Relaxed structures: Mg2SSe

A uniaxial stress strained Mg2SSe along [001]. Positive strain is tensile. The atoms and the rest of the lattice relaxed, so that the only stress is the imposed one.

Mg2SSe (P-4m2), -1.6% uniaxial strain along [001], relaxed in PBEsol (VASP):
{"group": "P-4m2", "cell": {"a": 4.126, "c": 5.69}, "sites": [["Mg", "2g", 0, 0.5, 0.2637], ["S", "1d", 0, 0, 0.5], ["Se", "1b", 0.5, 0.5, 0]]}

Mg2SSe (P-4m2), -0.8% uniaxial strain along [001], relaxed in PBEsol (VASP):
{"group": "P-4m2", "cell": {"a": 4.112, "c": 5.736}, "sites": [["Mg", "2g", 0, 0.5, 0.2635], ["S", "1d", 0, 0, 0.5], ["Se", "1b", 0.5, 0.5, 0]]}

Mg2SSe (P-4m2), +0.8% uniaxial strain along [001], relaxed in PBEsol (VASP):
{"group": "P-4m2", "cell": {"a": 4.084, "c": 5.828}, "sites": [["Mg", "2g", 0, 0.5, 0.263], ["S", "1d", 0, 0, 0.5], ["Se", "1b", 0.5, 0.5, 0]]}

Mg2SSe (P-4m2), +1.6% uniaxial strain along [001], relaxed in PBEsol (VASP):
{"group": "P-4m2", "cell": {"a": 4.071, "c": 5.875}, "sites": [["Mg", "2g", 0, 0.5, 0.2629], ["S", "1d", 0, 0, 0.5], ["Se", "1b", 0.5, 0.5, 0]]}

Mg2SSe (P-4m2), +1.6% uniaxial strain along [001], other dimensions held, relaxed in PBEsol (VASP):
{"group": "P-4m2", "cell": {"a": 4.098, "c": 5.875}, "sites": [["Mg", "2g", 0, 0.5, 0.2629], ["S", "1d", 0, 0, 0.5], ["Se", "1b", 0.5, 0.5, 0]]}
